Relaxed structures: ZrNb2VN4

In ZrNb2VN4, the spins of the V atoms were started parallel, alternating in sign from one plane of V to the next, or absent. Indices refer to the conventional cell of the ordered crystal (P2/m). On the hexagonal axes of the simpler crystal in which V and Zr aren't told apart, (001) is of the type {0001} and (010) is of the type {11-20}. The atoms, the lattice and the sizes of the moments relaxed in each state.

ZrNb2VN4 (P2/m), spins ferromagnetic, unstable to distortion according to a learned potential, relaxed in PBEsol (Quantum ESPRESSO):
{"group": "P2/m", "cell": {"a": 5.317, "b": 3.083, "c": 5.364, "beta": 109.49}, "sites": [["N", "2m", 0.2601, 0, 0.2488], ["N", "2n", 0.264, 0.5, 0.7585], ["Nb", "1c", 0, 0, 0.5], ["Nb", "1h", 0.5, 0.5, 0.5], ["V", "1d", 0.5, 0, 0], ["Zr", "1b", 0, 0.5, 0]]}

ZrNb2VN4 (P2/m), spins alternating (001) planes, relaxed in r2SCAN (VASP):
{"group": "P2/m", "cell": {"a": 5.35, "b": 3.13, "c": 5.45, "beta": 109.4}, "sites": [["N", "2m", 0.2592, 0, 0.2497], ["N", "2n", 0.2598, 0.5, 0.7534], ["Nb", "1c", 0, 0, 0.5], ["Nb", "1h", 0.5, 0.5, 0.5], ["V", "1d", 0.5, 0, 0], ["Zr", "1b", 0, 0.5, 0]]}

ZrNb2VN4 (P2/m), spins alternating (001) planes, relaxed in PBEsol (Quantum ESPRESSO) (doubtful: the cells may be in different spin or electronic states, so their differences needn't come from the stated change):
{"group": "P2/m", "cell": {"a": 5.315, "b": 3.08, "c": 5.363, "beta": 109.54}, "sites": [["N", "2m", 0.2604, 0, 0.2489], ["N", "2n", 0.2641, 0.5, 0.7584], ["Nb", "1c", 0, 0, 0.5], ["Nb", "1h", 0.5, 0.5, 0.5], ["V", "1d", 0.5, 0, 0], ["Zr", "1b", 0, 0.5, 0]]}

ZrNb2VN4 (P2/m), spins alternating (010) planes, relaxed in r2SCAN (VASP):
{"group": "P2/m", "cell": {"a": 5.357, "b": 6.236, "c": 5.469, "beta": 109.47}, "sites": [["N", "2m", 0.2577, 0, 0.2485], ["N", "2n", 0.2593, 0.5, 0.2505], ["N", "4o", 0.2583, 0.25, 0.7521], ["Nb", "1c", 0, 0, 0.5], ["Nb", "1f", 0, 0.5, 0.5], ["Nb", "2l", 0.5, 0.248, 0.5], ["V", "1d", 0.5, 0, 0], ["V", "1e", 0.5, 0.5, 0], ["Zr", "2i", 0, 0.2501, 0]]}

ZrNb2VN4 (P2/m), spins alternating (010) planes, relaxed in PBEsol (Quantum ESPRESSO):
{"group": "P2/m", "cell": {"a": 5.318, "b": 3.079, "c": 5.361, "beta": 109.35}, "sites": [["N", "2m", 0.2603, 0, 0.2487], ["N", "2n", 0.2641, 0.5, 0.7585], ["Nb", "1c", 0, 0, 0.5], ["Nb", "1h", 0.5, 0.5, 0.5], ["V", "1d", 0.5, 0, 0], ["Zr", "1b", 0, 0.5, 0]]}

ZrNb2VN4 (P2/m), spins alternating (100) planes, relaxed in r2SCAN (VASP):
{"group": "P2/m", "cell": {"a": 5.357, "b": 3.134, "c": 5.441, "beta": 109.43}, "sites": [["N", "2m", 0.2575, 0, 0.2488], ["N", "2n", 0.2581, 0.5, 0.754], ["Nb", "1c", 0, 0, 0.5], ["Nb", "1h", 0.5, 0.5, 0.5], ["V", "1d", 0.5, 0, 0], ["Zr", "1b", 0, 0.5, 0]]}

ZrNb2VN4 (P2/m), spins alternating (100) planes, relaxed in PBEsol (Quantum ESPRESSO):
{"group": "P2/m", "cell": {"a": 5.329, "b": 3.078, "c": 5.357, "beta": 109.41}, "sites": [["N", "2m", 0.2602, 0, 0.2489], ["N", "2n", 0.2642, 0.5, 0.7587], ["Nb", "1c", 0, 0, 0.5], ["Nb", "1h", 0.5, 0.5, 0.5], ["V", "1d", 0.5, 0, 0], ["Zr", "1b", 0, 0.5, 0]]}

ZrNb2VN4 (P2/m), no spin, relaxed in r2SCAN (VASP):
{"group": "P2/m", "cell": {"a": 5.353, "b": 3.111, "c": 5.403, "beta": 109.58}, "sites": [["N", "2m", 0.259, 0, 0.2489], ["N", "2n", 0.2628, 0.5, 0.7573], ["Nb", "1c", 0, 0, 0.5], ["Nb", "1h", 0.5, 0.5, 0.5], ["V", "1d", 0.5, 0, 0], ["Zr", "1b", 0, 0.5, 0]]}

ZrNb2VN4 (P2/m), no spin, relaxed in PBEsol (Quantum ESPRESSO):
{"group": "P2/m", "cell": {"a": 5.313, "b": 3.087, "c": 5.355, "beta": 109.54}, "sites": [["N", "2m", 0.2603, 0, 0.2487], ["N", "2n", 0.2642, 0.5, 0.7585], ["Nb", "1c", 0, 0, 0.5], ["Nb", "1h", 0.5, 0.5, 0.5], ["V", "1d", 0.5, 0, 0], ["Zr", "1b", 0, 0.5, 0]]}
